Relaxed structures: Mo3B2

One point defect at a time was put into Mo3B2: Mo vacancy (6-fold site); B interstitial; H interstitial. The perfect cell has 30 atoms. Its lattice was held, and the atoms relaxed.

Mo3B2 (P4/mbm), relaxed in r2SCAN+D3(BJ):
{"group": "P4/mbm", "cell": {"a": 5.983, "c": 3.137}, "sites": [["B", "4g", 0.1125, 0.6125, 0], ["Mo", "2a", 0, 0, 0], ["Mo", "4h", 0.1731, 0.3269, 0.5]]}

A neutral Mo vacancy (6-fold site) in Mo3B2 (P4/mbm), 30-atom cell, relaxed in r2SCAN:
{"group": "Amm2", "cell": {"a": 9.451, "b": 8.494, "c": 8.494}, "sites": [["B", "2b", 0.5, 0, 0.389], ["B", "2b", 0.5, 0, 0.6126], ["B", "4c", 0.1675, 0, 0.3893], ["B", "4c", 0.1678, 0, 0.6115], ["B", "4e", 0.5, 0.1118, 0.9985], ["B", "8f", 0.1621, 0.1083, 0.0017], ["Mo", "2a", 0, 0, 0.8239], ["Mo", "4c", 0.3289, 0, 0.8237], ["Mo", "4c", 0.3321, 0, 0.1749], ["Mo", "4d", 0, 0.176, 0.5009], ["Mo", "4e", 0.5, 0.2488, 0.2508], ["Mo", "8f", 0.1642, 0.2462, 0.2492], ["Mo", "8f", 0.3322, 0.1753, 0.4998]]}

A neutral Mo vacancy (6-fold site) in Mo3B2 (P4/mbm), 30-atom cell, relaxed in r2SCAN+D3(BJ):
{"group": "Amm2", "cell": {"a": 9.411, "b": 8.461, "c": 8.461}, "sites": [["B", "2b", 0.5, 0, 0.389], ["B", "2b", 0.5, 0, 0.6126], ["B", "4c", 0.1672, 0, 0.3889], ["B", "4c", 0.1678, 0, 0.6115], ["B", "4e", 0.5, 0.1118, 0.9986], ["B", "8f", 0.1618, 0.1083, 0.0019], ["Mo", "2a", 0, 0, 0.8238], ["Mo", "4c", 0.3289, 0, 0.8238], ["Mo", "4c", 0.332, 0, 0.1751], ["Mo", "4d", 0, 0.176, 0.5007], ["Mo", "4e", 0.5, 0.2489, 0.2507], ["Mo", "8f", 0.164, 0.246, 0.2491], ["Mo", "8f", 0.3321, 0.1754, 0.4998]]}

A neutral B interstitial in Mo3B2 (P4/mbm), 30-atom cell, relaxed in r2SCAN:
{"group": "P4/m", "cell": {"a": 6.006, "c": 9.451}, "sites": [["B", "1a", 0, 0, 0], ["B", "4k", 0.1099, 0.3844, 0.5], ["B", "8l", 0.1134, 0.3921, 0.1692], ["Mo", "1b", 0, 0, 0.5], ["Mo", "1d", 0.5, 0.5, 0.5], ["Mo", "2g", 0, 0, 0.2063], ["Mo", "2h", 0.5, 0.5, 0.1614], ["Mo", "4j", 0.1691, 0.6773, 0], ["Mo", "8l", 0.1769, 0.6649, 0.3358]]}

A neutral B interstitial in Mo3B2 (P4/mbm), 30-atom cell, relaxed in r2SCAN+D3(BJ):
{"group": "P4/m", "cell": {"a": 5.983, "c": 9.411}, "sites": [["B", "1a", 0, 0, 0], ["B", "4k", 0.1098, 0.3843, 0.5], ["B", "8l", 0.1133, 0.3918, 0.1692], ["Mo", "1b", 0, 0, 0.5], ["Mo", "1d", 0.5, 0.5, 0.5], ["Mo", "2g", 0, 0, 0.2064], ["Mo", "2h", 0.5, 0.5, 0.1613], ["Mo", "4j", 0.1693, 0.6773, 0], ["Mo", "8l", 0.1772, 0.6648, 0.3358]]}

A neutral H interstitial in Mo3B2 (P4/mbm), 30-atom cell, relaxed in r2SCAN:
31
Lattice="6.0061 0 0 0 6.0061 0 0 0 9.4505" pbc="T T T"
Mo 0.002 0.008 0.001
Mo 4.047 1.029 1.575
Mo 1.038 1.959 1.575
H 3.204 3.62 1.575
Mo 5.022 4.047 1.575
Mo 1.944 5.012 1.575
Mo 0.002 0.008 3.15
B 2.332 0.682 3.158
B 5.335 2.336 3.153
Mo 3.002 2.993 3.228
B 0.682 3.679 3.16
B 3.678 5.355 3.171
Mo 4.043 1.034 4.738
Mo 1.027 1.962 4.737
Mo 4.972 4.047 4.73
Mo 1.958 4.975 4.734
B 2.328 0.677 6.3
B 5.328 2.333 6.3
Mo 3 3.007 6.3
B 0.673 3.678 6.3
B 3.674 5.329 6.3
Mo 6.004 6.005 6.3
Mo 4.043 1.034 7.863
Mo 1.027 1.962 7.864
Mo 4.972 4.047 7.871
Mo 1.958 4.975 7.867
B 2.332 0.682 9.443
B 5.335 2.336 9.448
Mo 3.002 2.993 9.373
B 0.682 3.679 9.441
B 3.678 5.355 9.43

A neutral H interstitial in Mo3B2 (P4/mbm), 30-atom cell, relaxed in PBE:
31
Lattice="6.0233 0 0 0 6.0233 0 0 0 9.4806" pbc="T T T"
Mo 0.002 0.009 0
Mo 4.057 1.032 1.58
Mo 1.041 1.967 1.58
H 3.212 3.627 1.58
Mo 5.038 4.056 1.58
Mo 1.951 5.026 1.58
Mo 0.002 0.009 3.16
B 2.336 0.686 3.168
B 5.349 2.341 3.164
Mo 3.01 3.001 3.243
B 0.686 3.692 3.17
B 3.691 5.368 3.181
Mo 4.989 4.057 4.745
Mo 1.965 4.992 4.749
Mo 4.053 1.035 4.754
Mo 1.028 1.969 4.753
B 2.332 0.681 6.32
B 5.34 2.339 6.32
Mo 3.009 3.016 6.32
B 0.678 3.691 6.32
B 3.686 5.342 6.32
Mo 6.022 6.022 6.32
Mo 4.053 1.035 7.887
Mo 1.028 1.969 7.888
Mo 4.989 4.057 7.896
Mo 1.965 4.992 7.892
Mo 3.01 3.001 9.398
B 2.336 0.686 9.473
B 5.349 2.341 9.477
B 0.686 3.692 9.47
B 3.691 5.368 9.46

A neutral H interstitial in Mo3B2 (P4/mbm), 30-atom cell, relaxed in r2SCAN+D3(BJ):
31
Lattice="5.983 0 0 0 5.983 0 0 0 9.4112" pbc="T T T"
Mo 0.002 0.009 0.001
Mo 4.032 1.027 1.569
Mo 1.035 1.951 1.569
H 3.191 3.605 1.569
Mo 5.001 4.033 1.569
Mo 1.935 4.991 1.569
Mo 0.002 0.009 3.136
B 2.322 0.68 3.145
B 5.315 2.327 3.14
B 0.679 3.665 3.146
Mo 2.99 2.981 3.215
B 3.664 5.333 3.157
Mo 4.029 1.031 4.718
Mo 1.024 1.953 4.717
Mo 4.952 4.033 4.71
Mo 1.95 4.955 4.714
B 2.319 0.674 6.274
B 5.307 2.324 6.274
Mo 2.989 2.995 6.274
B 0.671 3.664 6.274
B 3.66 5.308 6.274
Mo 5.981 5.982 6.274
Mo 4.029 1.031 7.831
Mo 1.024 1.953 7.831
Mo 4.952 4.033 7.839
Mo 1.95 4.955 7.834
Mo 2.99 2.981 9.333
B 2.322 0.68 9.404
B 5.315 2.327 9.409
B 0.679 3.665 9.402
B 3.664 5.333 9.391
